Crystal record: LiAg5Sc2Bi4 (C2/m)

This crystal was modelled from Li3YBi2 (P-3m1) by replacing Y by Sc, then replacing 83.3% of the Li by Ag in an ordered pattern.

PBEsol: plane-wave DFT (VASP), gave the structure
PET-MAD-S 1.6: machine-learned potential, relaxed for itself

Computing times, on virtual CPUs of a shared Intel Xeon server
Method | k-points | One run
PBEsol (VASP) | 7×7×7 | 3.5 min on 16 CPUs
PET-MAD-S 1.6 | n/a | under 1 s on 1 CPU
One run is the wall time to compute the 12-atom cell from scratch, at fixed geometry with those k-points, plus any analysis of its bands, orbitals and charges, which differs between methods.

Method | Formation energy (eV/atom) | Volume per atom (Å³) | Bulk modulus (GPa)
PBEsol | −0.211 | 21.81 | n/a
PET-MAD-S 1.6 | −0.228 | 22.52 | 59

It has no band gap in PBEsol.

At 0 K, PET-MAD-S 1.6 finds a vibration that is very soft or unstable. Its PBEsol energy of mixing from Li3ScBi2 and Ag3ScBi2 in the P-3m1 structure is −12 meV/atom.

The crystal is monoclinic (C2/m). Its primitive cell in POSCAR format:
LiAg5Sc2Bi4
1.0
-4.5856 0 0
0 7.9846 0.0232
-2.2928 -4.0104 -7.1582
Li Ag Sc Bi
1 5 2 4
Direct
0 0 0
0.5 0.5 0
0.0689 0.265 0.8622
0.5547 0.7769 0.8906
0.9311 0.735 0.1378
0.4453 0.2231 0.1094
0.2659 0.7457 0.4682
0.7341 0.2543 0.5318
0.3521 0.9969 0.2958
0.8537 0.468 0.2926
0.6479 0.0031 0.7042
0.1463 0.532 0.7074